Relaxed structures: Hf5NbN6

One point defect at a time was put into Hf5NbN6: Hf-on-Nb antisite; Nb-on-Hf antisite (site 2 of 2). The perfect cell has 48 atoms. Its lattice was held, and the atoms relaxed.

Hf5NbN6 (R32), relaxed in PBEsol:
{"group": "R32", "cell": {"a": 5.371, "c": 16.204}, "sites": [["Hf", "6c", 0, 0, 0.3336], ["Hf", "9e", 0, 0.6656, 0.5], ["N", "18f", 0.0002, 0.3316, 0.0829], ["Nb", "3a", 0, 0, 0]]}

A neutral Hf-on-Nb antisite in Hf5NbN6 (R32), 48-atom cell, relaxed in r2SCAN:
{"group": "R32", "cell": {"a": 10.799, "c": 16.325}, "sites": [["Hf", "3a", 0, 0, 0], ["Hf", "6c", 0, 0, 0.3335], ["Hf", "9e", 0, 0.1672, 0.5], ["Hf", "9e", 0, 0.6671, 0.5], ["Hf", "18f", 0.0006, 0.1669, 0.1661], ["Hf", "18f", 0.0021, 0.5013, 0.3336], ["N", "18f", 0.0003, 0.3344, 0.9168], ["N", "18f", 0.0003, 0.8328, 0.9169], ["N", "18f", 0.0006, 0.8338, 0.2499], ["N", "18f", 0.0008, 0.834, 0.4166], ["Nb", "9d", 0, 0.4996, 0]]}

A neutral Hf-on-Nb antisite in Hf5NbN6 (R32), 48-atom cell, relaxed in PBEsol:
{"group": "R32", "cell": {"a": 10.742, "c": 16.204}, "sites": [["Hf", "3a", 0, 0, 0], ["Hf", "6c", 0, 0, 0.3335], ["Hf", "9e", 0, 0.167, 0.5], ["Hf", "9e", 0, 0.6671, 0.5], ["Hf", "18f", 0.0004, 0.1669, 0.1662], ["Hf", "18f", 0.0018, 0.5012, 0.3336], ["N", "18f", 0.0002, 0.3348, 0.9171], ["N", "18f", 0.0002, 0.8328, 0.9169], ["N", "18f", 0.0012, 0.8339, 0.2502], ["N", "18f", 0.0014, 0.834, 0.4163], ["Nb", "9d", 0, 0.4997, 0]]}

A neutral Nb-on-Hf antisite (site 2 of 2) in Hf5NbN6 (R32), 48-atom cell, relaxed in r2SCAN:
{"group": "R3", "cell": {"a": 10.799, "c": 16.325}, "sites": [["Hf", "3a", 0, 0, 0.6664], ["Hf", "9b", 0.0001, 0.1673, 0.5006], ["Hf", "9b", 0.0003, 0.6673, 0.5], ["Hf", "9b", 0.0009, 0.1665, 0.166], ["Hf", "9b", 0.1663, 0.8329, 0.6669], ["Hf", "9b", 0.167, 0.0007, 0.8334], ["Hf", "9b", 0.1675, 0.3353, 0.9998], ["N", "9b", 0.0002, 0.3323, 0.2503], ["N", "9b", 0.0002, 0.833, 0.0828], ["N", "9b", 0.0004, 0.8352, 0.2504], ["N", "9b", 0.0005, 0.3345, 0.0829], ["N", "9b", 0.0006, 0.8338, 0.9169], ["N", "9b", 0.0006, 0.8353, 0.4163], ["N", "9b", 0.1665, 0.6678, 0.2505], ["N", "9b", 0.1666, 0.6677, 0.4164], ["Nb", "3a", 0, 0, 0.0004], ["Nb", "3a", 0, 0, 0.3338], ["Nb", "9b", 0.0026, 0.5012, 0.9998]]}

A neutral Nb-on-Hf antisite (site 2 of 2) in Hf5NbN6 (R32), 48-atom cell, relaxed in PBEsol:
{"group": "R3", "cell": {"a": 10.742, "c": 16.204}, "sites": [["Hf", "3a", 0, 0, 0.6665], ["Hf", "9b", 0, 0.6669, 0.5], ["Hf", "9b", 0.0001, 0.167, 0.5005], ["Hf", "9b", 0.0005, 0.1665, 0.1662], ["Hf", "9b", 0.1664, 0.833, 0.6668], ["Hf", "9b", 0.1668, 0.4998, 0.5001], ["Hf", "9b", 0.1673, 0.3351, 0.9999], ["N", "9b", 0.0003, 0.8338, 0.0826], ["N", "9b", 0.0004, 0.3349, 0.0827], ["N", "9b", 0.0005, 0.8343, 0.9171], ["N", "9b", 0.0008, 0.335, 0.9172], ["N", "9b", 0.001, 0.8355, 0.2509], ["N", "9b", 0.0011, 0.8356, 0.4159], ["N", "9b", 0.1665, 0.6682, 0.4162], ["N", "9b", 0.1665, 0.6683, 0.2508], ["Nb", "3a", 0, 0, 0.0003], ["Nb", "3a", 0, 0, 0.3336], ["Nb", "9b", 0.0023, 0.501, 0.9998]]}
